Relaxed structures: Ag5Pd5Sn2

In Ag5Pd5Sn2, every Pd atom was replaced by Cu or Pt. Each began in the structure of Ag5Pd5Sn2, and the atoms and the lattice relaxed within its symmetry.

Ag5Pd5Sn2 (Pmmm), relaxed in r2SCAN (VASP):
{"group": "Pmmm", "cell": {"a": 4.176, "b": 4.178, "c": 11.658}, "sites": [["Ag", "1a", 0, 0, 0], ["Ag", "2r", 0, 0.5, 0.1799], ["Ag", "2s", 0.5, 0, 0.1802], ["Pd", "1g", 0, 0.5, 0.5], ["Pd", "2q", 0, 0, 0.3444], ["Pd", "2t", 0.5, 0.5, 0.3441], ["Sn", "1d", 0.5, 0, 0.5], ["Sn", "1f", 0.5, 0.5, 0]]}

Ag5Pd5Sn2 (Pmmm), relaxed in PBEsol (VASP):
{"group": "Pmmm", "cell": {"a": 4.124, "b": 4.126, "c": 11.563}, "sites": [["Ag", "1a", 0, 0, 0], ["Ag", "2r", 0, 0.5, 0.1786], ["Ag", "2s", 0.5, 0, 0.1792], ["Pd", "1g", 0, 0.5, 0.5], ["Pd", "2q", 0, 0, 0.3428], ["Pd", "2t", 0.5, 0.5, 0.3428], ["Sn", "1d", 0.5, 0, 0.5], ["Sn", "1f", 0.5, 0.5, 0]]}

Cu5Ag5Sn2 (Pmmm), relaxed in PBEsol (VASP):
{"group": "Pmmm", "cell": {"a": 4.062, "b": 4.084, "c": 11.087}, "sites": [["Ag", "1a", 0, 0, 0], ["Ag", "2r", 0, 0.5, 0.1944], ["Ag", "2s", 0.5, 0, 0.1905], ["Cu", "1g", 0, 0.5, 0.5], ["Cu", "2q", 0, 0, 0.3491], ["Cu", "2t", 0.5, 0.5, 0.3517], ["Sn", "1d", 0.5, 0, 0.5], ["Sn", "1f", 0.5, 0.5, 0]]}

Ag5Pt5Sn2 (Pmmm), relaxed in PBEsol (VASP):
{"group": "Pmmm", "cell": {"a": 4.093, "b": 4.108, "c": 11.83}, "sites": [["Ag", "1a", 0, 0, 0], ["Ag", "2r", 0, 0.5, 0.1766], ["Ag", "2s", 0.5, 0, 0.1764], ["Pt", "1d", 0.5, 0, 0.5], ["Pt", "2q", 0, 0, 0.3411], ["Pt", "2t", 0.5, 0.5, 0.3415], ["Sn", "1f", 0.5, 0.5, 0], ["Sn", "1g", 0, 0.5, 0.5]]}

Cu5Ag5Sn2 (Pmmm), held on the lattice of Ag5Pd5Sn2, relaxed in r2SCAN (VASP):
{"group": "Pmmm", "cell": {"a": 4.175, "b": 4.177, "c": 11.661}, "sites": [["Ag", "1a", 0, 0, 0], ["Ag", "2r", 0, 0.5, 0.2004], ["Ag", "2s", 0.5, 0, 0.1944], ["Cu", "1g", 0, 0.5, 0.5], ["Cu", "2q", 0, 0, 0.3527], ["Cu", "2t", 0.5, 0.5, 0.3542], ["Sn", "1d", 0.5, 0, 0.5], ["Sn", "1f", 0.5, 0.5, 0]]}

Cu5Ag5Sn2 (Pmmm), held on the lattice of Ag5Pd5Sn2, relaxed in PBEsol (VASP):
{"group": "Pmmm", "cell": {"a": 4.124, "b": 4.126, "c": 11.562}, "sites": [["Ag", "1a", 0, 0, 0], ["Ag", "2r", 0, 0.5, 0.1969], ["Ag", "2s", 0.5, 0, 0.1918], ["Cu", "1g", 0, 0.5, 0.5], ["Cu", "2q", 0, 0, 0.3497], ["Cu", "2t", 0.5, 0.5, 0.3519], ["Sn", "1d", 0.5, 0, 0.5], ["Sn", "1f", 0.5, 0.5, 0]]}
